BaCaO4 (Cmmm)

BaCaO4 was derived from BaO2 (I4/mmm) by making a 1 + 1 superlattice of Ba and Ca (110) planes.

Structure relaxed by HSE06 in the program VASP. Also run on that structure: RPA@r2SCAN (VASP). Relaxed separately: r2SCAN (VASP) and the machine-learned potential MACE-MPA-0.

Computing times, on virtual CPUs of a shared Intel Xeon server
Method | k-points | One run
HSE06 (VASP) | 4×4×3 | not given
r2SCAN (VASP) | 6×6×5 | not given
TPSS (Quantum ESPRESSO) | 6×6×5 | 5 min on 2 CPUs
OFR2 (VASP) | 6×6×5 | not given
B1WC (VASP) | 4×4×3 | not given
RPA@r2SCAN (VASP) | n/a | not given
MACE-MPA-0 | n/a | under 1 s on 1 CPU
One run is the wall time to compute the 6-atom cell from scratch, at fixed geometry with those k-points, plus any analysis of its bands, orbitals and charges, which differs between methods. Semilocal runs correct the energies, forces and stresses of HSE06 (VASP) for a coarse k-mesh, and a single run's time leaves them out. The RPA's time for a cell covers about twenty starts of its program, on the primitive cell and several k-meshes, which count as one run.

A machine-learned potential finds that this structure, once disturbed, distorts and gains at least 131 meV per atom. The RPA's numerical error is about 5 meV per atom in a crystal with a clear gap and 15 in one without, or at times three times that, so it doesn't resolve smaller differences. The HSE06 k-mesh is coarse, which can put its gap about 0.05 eV off.

data_BaCaO4
_symmetry_space_group_name_H-M 'Cmmm'
_symmetry_Int_Tables_number 65
_cell_length_a 5.1
_cell_length_b 6.746
_cell_length_c 5.099
_cell_angle_alpha 90
_cell_angle_beta 90
_cell_angle_gamma 90
loop_
_atom_site_label
_atom_site_fract_x
_atom_site_fract_y
_atom_site_fract_z
O1 0 0.39 0
O2 0 0.1086 0.5
Ca1 0 0 0
Ba1 0 0.5 0.5

Band gap (eV): HSE06 gives 4.26, r2SCAN gives 3.08
Formation energy (eV/atom): HSE06 gives −1.845, r2SCAN gives −2.012, RPA@r2SCAN gives −2.016, MACE-MPA-0 gives −1.923
Volume per atom (Å³): HSE06 gives 14.62, r2SCAN gives 14.61, MACE-MPA-0 gives 15.40
Harmonic-mean electron mass (m_e): HSE06 gives 0.638, r2SCAN gives 0.670
Harmonic-mean hole mass (m_e): HSE06 gives 2.40, r2SCAN gives 2.46

In HSE06 the gap is direct in this ordered cell; the valence edge is mainly O p; the conduction edge is mainly Ca d and Ba d.

At 0 K, MACE-MPA-0 finds it unstable, with imaginary vibration at the zone centre (down to 228i cm⁻¹).